Relaxed structures: Ti6CSb2

Films of Ti6CSb2 with (111) faces were cut to different thicknesses. Each has the bulk's composition, and bare surfaces. Indices refer to the conventional cell of the ordered crystal (Fm-3m). The in-plane lattice was held at the bulk's, and all atoms relaxed.

Ti6CSb2 (Fm-3m), relaxed in r2SCAN:
{"group": "Fm-3m", "cell": {"a": 8.345}, "sites": [["C", "4a", 0, 0, 0], ["Sb", "8c", 0.25, 0.25, 0.25], ["Ti", "24e", 0, 0, 0.2549]]}

The (111) surface of Ti6CSb2 (Fm-3m), 4.8 Å film, relaxed in r2SCAN:
9
Lattice="5.9005 -0.0001 0 -2.9501 5.11 0 0 0 15.4363" pbc="T T F"
Sb 0 0 6.235
Ti 2.951 0.036 6.618
Ti 1.507 2.537 6.618
Ti 4.394 2.537 6.618
C 0 3.406 7.718
Ti 0 1.667 8.818
Ti -1.506 4.276 8.818
Ti 1.507 4.276 8.818
Sb 2.951 1.703 9.202

The (111) surface of Ti6CSb2 (Fm-3m), 4.8 Å film, relaxed in PBEsol:
9
Lattice="5.8487 -0.0001 0 -2.9243 5.0652 0 0 0 15.4363" pbc="T T F"
Sb 0 0 6.264
Ti 2.925 0.034 6.615
Ti 1.492 2.515 6.615
Ti 4.357 2.515 6.615
C 0 3.377 7.718
Ti 0 1.654 8.822
Ti -1.492 4.238 8.822
Ti 1.492 4.238 8.822
Sb 2.925 1.688 9.173

The (111) surface of Ti6CSb2 (Fm-3m), 9.6 Å film, relaxed in r2SCAN:
18
Lattice="5.9005 -0.0001 0 -2.9501 5.11 0 0 0 20.2117" pbc="T T F"
Sb 0 0 6.286
Ti -1.451 2.569 6.552
Ti 1.452 2.568 6.552
Ti 0.001 5.082 6.552
C 0.001 3.406 7.728
Ti 0 1.639 8.933
Sb 2.951 1.703 8.902
Ti -1.53 4.29 8.933
Ti 1.531 4.29 8.933
Ti 1.42 0.819 11.279
Ti 4.481 0.819 11.279
Sb 0.001 3.406 11.31
Ti 2.951 3.471 11.279
C 2.951 1.703 12.483
Ti 2.951 0.027 13.659
Ti 1.499 2.541 13.659
Ti 4.402 2.541 13.659
Sb 0 0 13.926

The (111) surface of Ti6CSb2 (Fm-3m), 9.6 Å film, relaxed in PBEsol:
18
Lattice="5.8487 -0.0001 0 -2.9243 5.0652 0 0 0 20.2117" pbc="T T F"
Sb 0 0 6.327
Ti -1.442 2.544 6.583
Ti 1.443 2.544 6.583
Ti 0.001 5.042 6.583
C 0 3.377 7.753
Ti 0 1.626 8.943
Sb 2.925 1.688 8.915
Ti -1.516 4.252 8.943
Ti 1.517 4.252 8.943
Ti 1.408 0.813 11.269
Ti 4.441 0.813 11.269
Sb 0 3.377 11.297
Ti 2.925 3.439 11.269
C 2.925 1.688 12.458
Ti 2.925 0.023 13.629
Ti 1.482 2.521 13.629
Ti 4.367 2.521 13.629
Sb 0 0 13.885

The (111) surface of Ti6CSb2 (Fm-3m), 14.3 Å film, relaxed in r2SCAN:
27
Lattice="5.9005 -0.0001 0 -2.9501 5.11 0 0 0 24.9872" pbc="T T F"
Sb -2.949 5.109 6.26
Ti -1.454 2.566 6.546
Ti 1.455 2.566 6.545
Ti 0.001 5.086 6.546
C 0.001 3.406 7.71
Ti 0.001 1.638 8.903
Sb 2.951 1.703 8.875
Ti -1.53 4.29 8.903
Ti 1.532 4.29 8.903
Ti 1.452 0.837 11.244
Ti 4.45 0.838 11.245
Ti 2.951 3.434 11.244
Sb 0.001 3.406 11.293
C 2.951 1.703 12.494
Sb 0 0 13.694
Ti -1.451 2.569 13.743
Ti 1.452 2.568 13.743
Ti 0 5.082 13.743
Sb 2.951 1.703 16.112
Ti 0.001 1.768 16.084
Ti -1.419 4.226 16.084
Ti 1.419 4.225 16.084
C 0 0 17.277
Ti 1.455 0.84 18.441
Ti 4.447 0.839 18.442
Ti 2.95 3.43 18.441
Sb 0 3.407 18.727

The (111) surface of Ti6CSb2 (Fm-3m), 14.3 Å film, relaxed in PBEsol:
27
Lattice="5.8487 -0.0001 0 -2.9243 5.0652 0 0 0 24.9872" pbc="T T F"
Sb -2.922 5.064 6.323
Ti -1.443 2.541 6.59
Ti 1.448 2.541 6.593
Ti 0.003 5.044 6.59
C 0.001 3.376 7.753
Ti 0.002 1.628 8.939
Sb 2.926 1.687 8.907
Ti 1.516 4.25 8.939
Ti -1.513 4.25 8.938
Ti 1.436 0.828 11.26
Ti 4.414 0.828 11.26
Sb 0.001 3.376 11.301
Ti 2.925 3.407 11.26
C 2.925 1.688 12.494
Sb 0 0 13.686
Ti -1.435 2.548 13.727
Ti 1.436 2.548 13.727
Ti 0.001 5.034 13.727
Ti 0 1.748 16.049
Ti -1.41 4.191 16.049
Ti 1.41 4.191 16.049
Sb 2.924 1.689 16.08
C 0 0 17.235
Ti 1.444 0.835 18.397
Ti 4.402 0.835 18.394
Ti 2.923 3.397 18.397
Sb -0.001 3.377 18.665

The (111) surface of Ti6CSb2 (Fm-3m), 19.1 Å film, relaxed in r2SCAN:
36
Lattice="5.9005 -0.0001 0 -2.9501 5.11 0 0 0 29.7626" pbc="T T F"
Sb -2.949 5.109 6.242
Ti -1.455 2.565 6.533
Ti 1.458 2.565 6.533
Ti 0.002 5.087 6.533
C 0.001 3.406 7.693
Ti 0.001 1.637 8.883
Sb 2.951 1.703 8.864
Ti -1.531 4.291 8.883
Ti 1.533 4.291 8.883
Ti 1.453 0.838 11.234
Ti 4.449 0.838 11.234
Ti 2.951 3.433 11.234
Sb 0.001 3.406 11.269
C 2.951 1.703 12.481
Sb 0.001 0 13.658
Ti -1.449 2.569 13.718
Ti 1.451 2.569 13.718
Ti 0.001 5.08 13.718
Ti 0.001 1.732 16.045
Ti -1.449 4.243 16.045
Ti 1.45 4.243 16.045
Sb 2.951 1.703 16.105
C 0.001 0 17.281
Ti 1.499 0.865 18.529
Ti 4.403 0.864 18.529
Sb 0.001 3.406 18.493
Ti 2.951 3.38 18.529
Sb 0 0 20.898
Ti 2.951 0.066 20.879
Ti 1.533 2.522 20.88
Ti 4.369 2.522 20.879
C 0 3.406 22.069
Ti 0 1.725 23.23
Ti -1.456 4.247 23.229
Ti 1.456 4.247 23.23
Sb 2.95 1.703 23.521

The (111) surface of Ti6CSb2 (Fm-3m), 19.1 Å film, relaxed in PBEsol:
36
Lattice="5.8487 -0.0001 0 -2.9243 5.0652 0 0 0 29.7626" pbc="T T F"
Sb -2.923 5.064 6.324
Ti -1.445 2.54 6.595
Ti 1.448 2.541 6.595
Ti 0.002 5.046 6.595
C 0.002 3.376 7.754
Ti 0.001 1.627 8.939
Sb 2.926 1.688 8.913
Ti -1.513 4.25 8.939
Ti 1.516 4.25 8.939
Ti 1.436 0.828 11.266
Ti 4.415 0.828 11.266
Sb 0.001 3.376 11.299
Ti 2.926 3.407 11.266
C 2.925 1.688 12.497
Sb 0.001 -0.001 13.675
Ti -1.435 2.547 13.722
Ti 1.437 2.547 13.722
Ti 0.001 5.034 13.722
Ti 0.001 1.718 16.04
Ti -1.435 4.206 16.04
Ti 1.436 4.205 16.04
Sb 2.925 1.688 16.088
C 0 0 17.265
Ti 1.49 0.86 18.496
Ti 4.36 0.86 18.496
Ti 2.925 3.345 18.496
Sb 0 3.377 18.463
Sb 0 0 20.85
Ti 2.924 0.061 20.824
Ti 1.515 2.502 20.824
Ti 4.334 2.502 20.824
C 0 3.377 22.009
Ti 0 1.706 23.167
Ti -1.447 4.212 23.167
Ti 1.447 4.212 23.167
Sb 2.924 1.688 23.439
